NbMoSn2S5Se3 (Cm)

This crystal was built from W2Sn2S5Se3 (Cm; itself made from SnS2 by substitution) by replacing W by Nb, then replacing 50% of the Nb by Mo in an ordered pattern.

The geometry is from rev-vdW-DF2 (VASP, 450 eV cutoff) under symmetry constraints.

Computing times, on virtual CPUs of a shared server
Method | k-points | One run
rev-vdW-DF2 (VASP) | 9×5×9 | 5.6 min on 12 CPUs
r2SCAN+rVV10 (VASP) | 9×5×9 | 7.8 min on 16 CPUs
One run is the wall time to compute the 12-atom cell from scratch, at fixed geometry with those k-points, plus any analysis of its bands, orbitals and charges, which differs between methods.

A machine-learned potential finds that this structure, once disturbed, distorts and gains at least 25 meV per atom. The density of states is a broadened average over interpolated bands, and can be 20% or more from the value at the Fermi level itself. The formation energy's elemental references include the S8 molecule. A review of the runs doubts the density of states, as the average over energy may be far from the value at the Fermi level itself, and can even change the other way.

data_NbMoSn2S5Se3
_symmetry_space_group_name_H-M 'Cm'
_symmetry_Int_Tables_number 8
_cell_length_a 24.261
_cell_length_b 3.542
_cell_length_c 6.665
_cell_angle_alpha 90
_cell_angle_beta 105.31
_cell_angle_gamma 90
loop_
_atom_site_label
_atom_site_fract_x
_atom_site_fract_y
_atom_site_fract_z
S1 0.2501 0 0.2213
S2 0.8697 0 0.1712
S3 0.1249 0 0.754
S4 0.5026 0 0.5157
S5 0.7507 0 0.7412
Se1 0.3808 0 0.7367
Se2 0.626 0 0.3221
Se3 0.9973 0 0.0464
Sn1 0.8175 0 0.4669
Sn2 0.5724 0 0.9065
Mo1 0.0545 0 0.4006
Nb1 0.3036 0 0.9675

Property | rev-vdW-DF2
Formation energy (eV/atom) | −0.577
Volume per atom (Å³) | 23.02
Density of states within 0.4 eV of E_F (states/eV per atom) | 0.42

It has no band gap in rev-vdW-DF2.